Monoclinic CdBi2O4 from first principles

The starting structure is a calculated one from the Alexandria database (agm005929406).

How was it computed?
The geometry is from HSE06 (our DFT code, 420 eV cutoff) under symmetry constraints. Values from r2SCAN (our DFT code) and the machine-learned potential MACE-MPA-0 follow a separate relaxation.

Computing times, on virtual CPUs of a shared AMD EPYC server
Method | k-points | One run
HSE06 (our DFT code) | 8×8×8 | 40 s on 8 CPUs
r2SCAN (our DFT code) | 8×8×8 | 84 s on 1 CPU
r2SCAN+rVV10 (our DFT code) | 8×8×8 | 43 s on 1 CPU
HISS (our DFT code) | 5×5×5 | 48 s on 2 CPUs
HSE06+BSE (VASP) | 8×8×8 | not given
MACE-MPA-0 | n/a | under 1 s on 1 CPU
One run is the wall time to compute the 7-atom cell from scratch, at fixed geometry with those k-points, plus any analysis of its bands, orbitals and charges, which differs between methods. Semilocal runs correct the energies, forces and stresses of HISS (our DFT code) for a coarse k-mesh, and a single run's time leaves them out. The time of a method with +BSE in its name includes its semilocal bands and screening, but not the run whose gap it borrows.

A machine-learned potential finds that this structure, once disturbed, distorts and gains at least 96 meV per atom. Spin-orbit coupling is left out of the properties listed below, though the crystal holds Bi.

What does the calculation predict?
Property | HSE06 | r2SCAN | MACE-MPA-0
Band gap (eV) | 2.63 | 1.96 | n/a
Formation energy (eV/atom) | −0.976 | −1.160 | −1.229
Volume per atom (Å³) | 16.39 | 15.93 | 17.01
Harmonic-mean electron mass (m_e) | 0.793 | 0.760 | n/a
Harmonic-mean hole mass (m_e) | 0.91 | 0.98 | n/a
Highest TO phonon at Γ (cm⁻¹) | n/a | n/a | 498

In HSE06 the gap is indirect. With 9×9×9 k-points in place of 8×8×8, HSE06 gives a harmonic-mean electron mass of 0.865 m_e. Excitons were added by the Bethe-Salpeter equation (HSE06+BSE, in VASP), on r2SCAN bands moved rigidly to the gap of HSE06. In tests, such excitons' binding energies lay 10 to 90% above those of published calculations. The ions are held still. In a polar crystal their screening weakens the real binding, at times severalfold if it is well under 1 eV. The equation's k-mesh and limited bands can put its refractive index 5% off, or 10% near the absorption edge. HSE06's gap is often 1 to 3 eV too narrow in a wide-gap crystal, and about 1 eV in a thin film, which puts the excitons too low by as much, and an index up to 15% too high. In HSE06+BSE, the lowest direct exciton's binding energy is 0.31 eV and the mean refractive index at 589 nm is 2.62. The binding energy counts from the smallest direct gap, and that exciton is dark or weak.

What is known of its stability?
At 0 K, PBEsol in our DFT code finds it unstable, with imaginary vibration at the zone centre (down to 26i cm⁻¹).

Where are the atoms?
The crystal is monoclinic (C2/m). Its primitive cell in POSCAR format:
CdBi2O4
1.0
0 -3.3804 0
-6.0937 1.6902 0.0836
-2.6614 1.6902 -5.5318
O Cd Bi
4 1 2
Direct
0.8567 0.101 0.6124
0.1433 0.899 0.3876
0.667 0.2627 0.0713
0.333 0.7373 0.9287
0 0 0
0.703 0.721 0.6849
0.297 0.2789 0.3151

Cd has 6 O at 2.19 to 2.49 Å; Bi has 5 O at 2.17 to 2.39 Å.